Relaxed structures: Pb2Sn2SeTe3

In Pb2Sn2SeTe3, every Sn atom was replaced by Ge or Hg. Each began in the structure of Pb2Sn2SeTe3, and the atoms and the lattice relaxed within its symmetry.

Pb2Sn2SeTe3 (R-3m), relaxed in r2SCAN+rVV10 (our DFT code):
{"group": "R-3m", "cell": {"a": 4.47, "c": 43.798}, "sites": [["Pb", "6c", 0, 0, 0.3775], ["Se", "3b", 0, 0, 0.5], ["Sn", "6c", 0, 0, 0.1303], ["Te", "3a", 0, 0, 0], ["Te", "6c", 0, 0, 0.2447]]}

Pb2Sn2SeTe3 (R-3m), relaxed in LDA (CP2K):
{"group": "R-3m", "cell": {"a": 4.392, "c": 43.043}, "sites": [["Pb", "6c", 0, 0, 0.3772], ["Se", "3b", 0, 0, 0.5], ["Sn", "6c", 0, 0, 0.1301], ["Te", "3a", 0, 0, 0], ["Te", "6c", 0, 0, 0.2454]]}

Pb2Ge2SeTe3 (R-3m), unstable to distortion according to a learned potential, relaxed in PBEsol (our DFT code):
{"group": "R-3m", "cell": {"a": 4.278, "c": 42.62}, "sites": [["Ge", "6c", 0, 0, 0.1332], ["Pb", "6c", 0, 0, 0.3803], ["Se", "3b", 0, 0, 0.5], ["Te", "3a", 0, 0, 0], ["Te", "6c", 0, 0, 0.2386]]}

Pb2Ge2SeTe3 (R-3m), unstable to distortion according to a learned potential, relaxed in r2SCAN+rVV10 (our DFT code):
{"group": "R-3m", "cell": {"a": 4.31, "c": 42.943}, "sites": [["Ge", "6c", 0, 0, 0.1328], ["Pb", "6c", 0, 0, 0.3801], ["Se", "3b", 0, 0, 0.5], ["Te", "3a", 0, 0, 0], ["Te", "6c", 0, 0, 0.2391]]}

Pb2Ge2SeTe3 (R-3m), unstable to distortion according to a learned potential, relaxed in LDA (CP2K):
{"group": "R-3m", "cell": {"a": 4.243, "c": 42.139}, "sites": [["Ge", "6c", 0, 0, 0.1328], ["Pb", "6c", 0, 0, 0.3798], ["Se", "3b", 0, 0, 0.5], ["Te", "3a", 0, 0, 0], ["Te", "6c", 0, 0, 0.2396]]}

Pb2Hg2SeTe3 (R-3m), unstable to distortion according to a learned potential, relaxed in r2SCAN+rVV10 (our DFT code):
{"group": "R-3m", "cell": {"a": 4.37, "c": 42.75}, "sites": [["Hg", "6c", 0, 0, 0.1316], ["Pb", "6c", 0, 0, 0.3797], ["Se", "3b", 0, 0, 0.5], ["Te", "3a", 0, 0, 0], ["Te", "6c", 0, 0, 0.2419]]}

Pb2Hg2SeTe3 (R-3m), unstable to distortion according to a learned potential, relaxed in LDA (CP2K):
{"group": "R-3m", "cell": {"a": 4.301, "c": 41.895}, "sites": [["Hg", "6c", 0, 0, 0.1317], ["Pb", "6c", 0, 0, 0.3794], ["Se", "3b", 0, 0, 0.5], ["Te", "3a", 0, 0, 0], ["Te", "6c", 0, 0, 0.2427]]}

Pb2Hg2SeTe3 (R-3m), held on the lattice of Pb2Sn2SeTe3, relaxed in r2SCAN (our DFT code):
{"group": "R-3m", "cell": {"a": 4.5, "c": 44.09}, "sites": [["Hg", "6c", 0, 0, 0.1314], ["Pb", "6c", 0, 0, 0.3796], ["Se", "3b", 0, 0, 0.5], ["Te", "3a", 0, 0, 0], ["Te", "6c", 0, 0, 0.2425]]}

Pb2Hg2SeTe3 (R-3m), held on the lattice of Pb2Sn2SeTe3, relaxed in PBEsol (our DFT code):
{"group": "R-3m", "cell": {"a": 4.439, "c": 43.477}, "sites": [["Hg", "6c", 0, 0, 0.1315], ["Pb", "6c", 0, 0, 0.3797], ["Se", "3b", 0, 0, 0.5], ["Te", "3a", 0, 0, 0], ["Te", "6c", 0, 0, 0.242]]}

Pb2Hg2SeTe3 (R-3m), held on the lattice of Pb2Sn2SeTe3, relaxed in r2SCAN+rVV10 (our DFT code):
{"group": "R-3m", "cell": {"a": 4.471, "c": 43.794}, "sites": [["Hg", "6c", 0, 0, 0.1315], ["Pb", "6c", 0, 0, 0.3797], ["Se", "3b", 0, 0, 0.5], ["Te", "3a", 0, 0, 0], ["Te", "6c", 0, 0, 0.2422]]}

Pb2Hg2SeTe3 (R-3m), held on the lattice of Pb2Sn2SeTe3, relaxed in LDA (CP2K):
{"group": "R-3m", "cell": {"a": 4.393, "c": 43.028}, "sites": [["Hg", "6c", 0, 0, 0.1316], ["Pb", "6c", 0, 0, 0.3795], ["Se", "3b", 0, 0, 0.5], ["Te", "3a", 0, 0, 0], ["Te", "6c", 0, 0, 0.2428]]}
